Relaxed structures: Ga4As3P

In Ga4As3P, every P atom was replaced by N or Sb. Each began in the structure of Ga4As3P, and the atoms and the lattice relaxed within its symmetry.

Ga4As3N (P-43m), relaxed in PBE (VASP):
{"group": "P-43m", "cell": {"a": 5.452}, "sites": [["As", "3c", 0, 0.5, 0.5], ["Ga", "4e", 0.2222, 0.2222, 0.7778], ["N", "1a", 0, 0, 0]]}
